Relaxed structures: Sr2CaPbSe4

In Sr2CaPbSe4, one Pb atom in 4 was replaced by Al or Bi. All runs used one cell of 32 atoms, in which the atoms and the lattice relaxed.

Sr2CaPbSe4 (P2/m), relaxed in r2SCAN+rVV10:
{"group": "P2/m", "cell": {"a": 7.508, "b": 4.342, "c": 7.547, "beta": 109.43}, "sites": [["Ca", "1e", 0.5, 0.5, 0], ["Pb", "1g", 0.5, 0, 0.5], ["Se", "2m", 0.259, 0, 0.7587], ["Se", "2n", 0.2546, 0.5, 0.2451], ["Sr", "1a", 0, 0, 0], ["Sr", "1f", 0, 0.5, 0.5]]}

Al substituting for Pb in Sr2CaPbSe4 (P2/m), 1 in 4, spin-polarized, relaxed in r2SCAN:
{"group": "C2/m", "cell": {"a": 15.006, "b": 17.34, "c": 8.681, "beta": 125.09}, "sites": [["Al", "2c", 0, 0, 0.5], ["Ca", "8j", 0.2495, 0.1242, 0.9975], ["Pb", "2d", 0, 0.5, 0.5], ["Pb", "4h", 0, 0.2484, 0.5], ["Se", "4i", 0.2385, 0, 0.747], ["Se", "4i", 0.2496, 0.5, 0.7585], ["Se", "8j", 0.0044, 0.1179, 0.7407], ["Se", "8j", 0.0049, 0.3741, 0.7578], ["Se", "8j", 0.2491, 0.2487, 0.2401], ["Sr", "2a", 0, 0, 0], ["Sr", "2b", 0, 0.5, 0], ["Sr", "4g", 0, 0.2455, 0], ["Sr", "8j", 0.2499, 0.1244, 0.502]]}

Al substituting for Pb in Sr2CaPbSe4 (P2/m), 1 in 4, spin-polarized, relaxed in PBEsol (doubtful):
{"group": "C2/m", "cell": {"a": 14.838, "b": 17.104, "c": 8.586, "beta": 125.1}, "sites": [["Al", "2c", 0, 0, 0.5], ["Ca", "8j", 0.2496, 0.124, 0.9976], ["Pb", "2d", 0, 0.5, 0.5], ["Pb", "4h", 0, 0.248, 0.5], ["Se", "4i", 0.2373, 0, 0.7457], ["Se", "4i", 0.2495, 0.5, 0.7585], ["Se", "8j", 0.0043, 0.1154, 0.738], ["Se", "8j", 0.0049, 0.3736, 0.7581], ["Se", "8j", 0.2491, 0.2488, 0.2399], ["Sr", "2a", 0, 0, 0], ["Sr", "2b", 0, 0.5, 0], ["Sr", "4g", 0, 0.2445, 0], ["Sr", "8j", 0.2499, 0.3757, 0.4981]]}

Al substituting for Pb in Sr2CaPbSe4 (P2/m), 1 in 4, spin-polarized, relaxed in r2SCAN+rVV10:
{"group": "C2/m", "cell": {"a": 14.934, "b": 17.253, "c": 8.641, "beta": 125.09}, "sites": [["Al", "2c", 0, 0, 0.5], ["Ca", "8j", 0.2495, 0.1242, 0.9975], ["Pb", "2d", 0, 0.5, 0.5], ["Pb", "4h", 0, 0.2485, 0.5], ["Se", "4i", 0.2383, 0, 0.7469], ["Se", "4i", 0.2496, 0.5, 0.7584], ["Se", "8j", 0.0044, 0.1178, 0.7405], ["Se", "8j", 0.005, 0.374, 0.7579], ["Se", "8j", 0.2492, 0.2487, 0.24], ["Sr", "2a", 0, 0, 0], ["Sr", "2b", 0, 0.5, 0], ["Sr", "4g", 0, 0.2453, 0], ["Sr", "8j", 0.2499, 0.1245, 0.5019]]}

Bi substituting for Pb in Sr2CaPbSe4 (P2/m), 1 in 4, relaxed in r2SCAN:
{"group": "C2/m", "cell": {"a": 14.969, "b": 17.722, "c": 8.654, "beta": 124.69}, "sites": [["Bi", "2c", 0, 0, 0.5], ["Ca", "8j", 0.2494, 0.374, 0.9977], ["Pb", "2d", 0, 0.5, 0.5], ["Pb", "4h", 0, 0.2521, 0.5], ["Se", "4i", 0.2442, 0, 0.7561], ["Se", "4i", 0.2492, 0, 0.2415], ["Se", "8j", 0.0045, 0.3766, 0.7559], ["Se", "8j", 0.0062, 0.127, 0.7512], ["Se", "8j", 0.2495, 0.2498, 0.2414], ["Sr", "2a", 0, 0, 0], ["Sr", "2b", 0, 0.5, 0], ["Sr", "4g", 0, 0.2512, 0], ["Sr", "8j", 0.2489, 0.1251, 0.4994]]}

Bi substituting for Pb in Sr2CaPbSe4 (P2/m), 1 in 4, relaxed in PBEsol:
{"group": "C2/m", "cell": {"a": 14.839, "b": 17.406, "c": 8.559, "beta": 124.89}, "sites": [["Bi", "2c", 0, 0, 0.5], ["Ca", "8j", 0.2492, 0.3743, 0.9982], ["Pb", "2d", 0, 0.5, 0.5], ["Pb", "4h", 0, 0.2524, 0.5], ["Se", "4i", 0.2441, 0, 0.7532], ["Se", "4i", 0.2496, 0, 0.2406], ["Se", "8j", 0.0047, 0.1235, 0.7475], ["Se", "8j", 0.0049, 0.3754, 0.7564], ["Se", "8j", 0.2494, 0.2498, 0.2406], ["Sr", "2a", 0, 0, 0], ["Sr", "2b", 0, 0.5, 0], ["Sr", "4g", 0, 0.2492, 0], ["Sr", "8j", 0.2492, 0.3746, 0.5]]}

Bi substituting for Pb in Sr2CaPbSe4 (P2/m), 1 in 4, relaxed in r2SCAN+rVV10:
{"group": "C2/m", "cell": {"a": 14.888, "b": 17.634, "c": 8.605, "beta": 124.66}, "sites": [["Bi", "2c", 0, 0, 0.5], ["Ca", "8j", 0.2493, 0.374, 0.9976], ["Pb", "2d", 0, 0.5, 0.5], ["Pb", "4h", 0, 0.2521, 0.5], ["Se", "4i", 0.2446, 0, 0.7564], ["Se", "4i", 0.2493, 0, 0.2415], ["Se", "8j", 0.0045, 0.3765, 0.7558], ["Se", "8j", 0.0062, 0.1268, 0.7511], ["Se", "8j", 0.2495, 0.2498, 0.2413], ["Sr", "2a", 0, 0, 0], ["Sr", "2b", 0, 0.5, 0], ["Sr", "4g", 0, 0.2511, 0], ["Sr", "8j", 0.249, 0.1251, 0.4995]]}
